Relaxed structures: MgB2

In MgB2, one Mg atom in 8 was replaced by Fe, Ga or Cd. All runs used one cell of 24 atoms, in which the atoms and the lattice relaxed.

Fe substituting for Mg in MgB2 (P6/mmm), 1 in 8, relaxed in PBE (VASP):
{"group": "P6/mmm", "cell": {"a": 6.107, "c": 6.839}, "sites": [["B", "4h", "1/3", "2/3", 0.2421], ["B", "12o", 0.1639, 0.3278, 0.2419], ["Fe", "1a", 0, 0, 0], ["Mg", "1b", 0, 0, 0.5], ["Mg", "3f", 0, 0.5, 0], ["Mg", "3g", 0, 0.5, 0.5]]}

Ga substituting for Mg in MgB2 (P6/mmm), 1 in 8, relaxed in PBE (VASP):
{"group": "P6/mmm", "cell": {"a": 6.149, "c": 6.986}, "sites": [["B", "4h", "1/3", "2/3", 0.2458], ["B", "12o", 0.1665, 0.3329, 0.2497], ["Ga", "1a", 0, 0, 0], ["Mg", "1b", 0, 0, 0.5], ["Mg", "3f", 0, 0.5, 0], ["Mg", "3g", 0, 0.5, 0.5]]}

Cd substituting for Mg in MgB2 (P6/mmm), 1 in 8, relaxed in PBE (VASP):
{"group": "P6/mmm", "cell": {"a": 6.171, "c": 7.125}, "sites": [["B", "4h", "1/3", "2/3", 0.249], ["B", "12o", 0.1674, 0.3348, 0.257], ["Cd", "1a", 0, 0, 0], ["Mg", "1b", 0, 0, 0.5], ["Mg", "3f", 0, 0.5, 0], ["Mg", "3g", 0, 0.5, 0.5]]}
